Relaxed structures: GeSSe

In GeSSe, one Ge atom in 8 (next to 6 S) was replaced by In or Hf. All runs used one cell of 24 atoms, in which the atoms and the lattice relaxed.

GeSSe (P-3m1), relaxed in r2SCAN+rVV10 (our DFT code):
{"group": "P-3m1", "cell": {"a": 3.502, "c": 12.078}, "sites": [["Ge", "1a", 0, 0, 0], ["Ge", "1b", 0, 0, 0.5], ["S", "2d", "1/3", "2/3", 0.6127], ["Se", "2d", "1/3", "2/3", 0.1256]]}

In substituting for Ge (next to 6 S) in GeSSe (P-3m1), 1 in 8, relaxed in r2SCAN+D3(BJ) (our DFT code):
{"group": "P-3m1", "cell": {"a": 7.057, "c": 11.956}, "sites": [["Ge", "1a", 0, 0, 0], ["Ge", "3e", 0, 0.5, 0], ["Ge", "3f", 0, 0.5, 0.5], ["In", "1b", 0, 0, 0.5], ["S", "2d", "1/3", "2/3", 0.3843], ["S", "6i", 0.1767, 0.3534, 0.6162], ["Se", "2d", "1/3", "2/3", 0.8737], ["Se", "6i", 0.1664, 0.3327, 0.1273]]}

In substituting for Ge (next to 6 S) in GeSSe (P-3m1), 1 in 8, relaxed in PBE+D3(BJ) (GPAW):
{"group": "P-3m1", "cell": {"a": 7.081, "c": 11.487}, "sites": [["Ge", "1a", 0, 0, 0], ["Ge", "3e", 0, 0.5, 0], ["Ge", "3f", 0, 0.5, 0.5], ["In", "1b", 0, 0, 0.5], ["S", "2d", "1/3", "2/3", 0.3788], ["S", "6i", 0.1763, 0.3526, 0.6216], ["Se", "2d", "1/3", "2/3", 0.8672], ["Se", "6i", 0.1661, 0.3323, 0.1345]]}

In substituting for Ge (next to 6 S) in GeSSe (P-3m1), 1 in 8, relaxed in r2SCAN+rVV10 (our DFT code):
{"group": "P-3m1", "cell": {"a": 7.065, "c": 11.974}, "sites": [["Ge", "1a", 0, 0, 0], ["Ge", "3e", 0, 0.5, 0], ["Ge", "3f", 0, 0.5, 0.5], ["In", "1b", 0, 0, 0.5], ["S", "2d", "1/3", "2/3", 0.3843], ["S", "6i", 0.1767, 0.3533, 0.6162], ["Se", "2d", "1/3", "2/3", 0.8738], ["Se", "6i", 0.1664, 0.3327, 0.1273]]}

Hf substituting for Ge (next to 6 S) in GeSSe (P-3m1), 1 in 8, relaxed in r2SCAN+D3(BJ) (our DFT code):
{"group": "P-3m1", "cell": {"a": 7.067, "c": 12.05}, "sites": [["Ge", "1a", 0, 0, 0], ["Ge", "3e", 0, 0.5, 0], ["Ge", "3f", 0, 0.5, 0.5], ["Hf", "1b", 0, 0, 0.5], ["S", "2d", "1/3", "2/3", 0.3881], ["S", "6i", 0.1727, 0.3454, 0.6159], ["Se", "2d", "1/3", "2/3", 0.8758], ["Se", "6i", 0.1664, 0.3329, 0.1254]]}

Hf substituting for Ge (next to 6 S) in GeSSe (P-3m1), 1 in 8, relaxed in PBE+D3(BJ) (GPAW):
{"group": "P-3m1", "cell": {"a": 7.06, "c": 11.761}, "sites": [["Ge", "1a", 0, 0, 0], ["Ge", "3e", 0, 0.5, 0], ["Ge", "3f", 0, 0.5, 0.5], ["Hf", "1b", 0, 0, 0.5], ["S", "2d", "1/3", "2/3", 0.3838], ["S", "6i", 0.1719, 0.3439, 0.6205], ["Se", "2d", "1/3", "2/3", 0.8704], ["Se", "6i", 0.1666, 0.3332, 0.1312]]}

Hf substituting for Ge (next to 6 S) in GeSSe (P-3m1), 1 in 8, relaxed in r2SCAN+rVV10 (our DFT code):
{"group": "P-3m1", "cell": {"a": 7.072, "c": 12.076}, "sites": [["Ge", "1a", 0, 0, 0], ["Ge", "3e", 0, 0.5, 0], ["Ge", "3f", 0, 0.5, 0.5], ["Hf", "1b", 0, 0, 0.5], ["S", "2d", "1/3", "2/3", 0.3882], ["S", "6i", 0.1726, 0.3453, 0.6159], ["Se", "2d", "1/3", "2/3", 0.8758], ["Se", "6i", 0.1664, 0.3329, 0.1253]]}
